Computed properties of SnSiO4 (C2/c)

This crystal was built from GeSiO4 (C2/c; itself made from SiO2 by substitution) by replacing Ge by Sn.

PBEsol: plane-wave DFT (VASP), gave the structure
HSE06@PBE: hybrid DFT (GPAW), at the PBEsol geometry
MACE-MPA-0+D3(BJ): machine-learned potential, relaxed for itself

Computing times, on virtual CPUs of a shared server
Method | k-points | One run
PBEsol (VASP) | 6×6×5 | not given
HSE06@PBE (GPAW) | 4×4×3 | 12 min on 8 CPUs
MACE-MPA-0+D3(BJ) | n/a | under 1 s on 1 CPU
One run is the wall time to compute the 12-atom cell from scratch, at fixed geometry with those k-points, plus any analysis of its bands, orbitals and charges, which differs between methods.

A machine-learned potential finds that this structure, once disturbed, distorts and gains at least 38 meV per atom.

The crystal is monoclinic (C2/c). Its primitive cell in extended XYZ format, in Å:
12
Lattice="2.619 -8.2659 -0.1416 2.619 8.2659 -0.1416 -2.9074 0 5.1451" pbc="T T T"
O -1.454 0 2.573
O 1.31 -4.133 -0.071
O -0.144 4.133 2.502
O 0 0 0
O 0.735 -2.332 1.862
O 3.049 -2.332 0.427
O -0.719 2.332 4.435
O 1.596 2.332 3
Si 1.892 -3.23 1.145
Si 0.438 3.23 3.717
Sn 0.438 -7.064 3.717
Sn 1.892 7.064 1.145

Property | PBEsol | HSE06@PBE | MACE-MPA-0+D3(BJ)
Band gap (eV) | 2.59 | 4.43 | n/a
Formation energy (eV/atom) | −2.059 | n/a | −2.191
Volume per atom (Å³) | 18.00 | n/a | 18.03
Harmonic-mean electron mass (m_e) | 0.502 | n/a | n/a

In PBEsol the gap is direct; the valence edge is mainly O p; the conduction edge is mainly Sn s and O s. Local-orbital PBEsol in the program GPAW disagrees on the harmonic-mean electron mass, giving 0.730 m_e.

At 0 K, MACE-MPA-0+D3(BJ) finds it unstable, with imaginary vibration at the zone centre (down to 141i cm⁻¹).